Relaxed structures: NbSi2

In NbSi2, every Nb atom was replaced by V, Cr or Ta. Each began in the structure of NbSi2, and the atoms and the lattice relaxed within its symmetry.

NbSi2 (P6422), relaxed in r2SCAN (VASP):
{"group": "P6_422", "cell": {"a": 4.794, "c": 6.575}, "sites": [["Nb", "3c", 0, 0.5, "1/3"], ["Si", "6i", 0.1584, 0.3169, 0]]}

VSi2 (P6422), held on the lattice of NbSi2, relaxed in r2SCAN (VASP):
{"group": "P6_422", "cell": {"a": 4.794, "c": 6.576}, "sites": [["Si", "6i", 0.1613, 0.3226, 0], ["V", "3c", 0, 0.5, "1/3"]]}

VSi2 (P6422), held on the lattice of NbSi2, relaxed in PBEsol (VASP):
{"group": "P6_422", "cell": {"a": 4.77, "c": 6.568}, "sites": [["Si", "6i", 0.1624, 0.3248, 0], ["V", "3c", 0, 0.5, "1/3"]]}

VSi2 (P6422), held on the lattice of NbSi2, relaxed in PBE (SIESTA):
{"group": "P6_422", "cell": {"a": 4.819, "c": 6.625}, "sites": [["Si", "6i", 0.1623, 0.3246, 0], ["V", "3c", 0, 0.5, "1/3"]]}
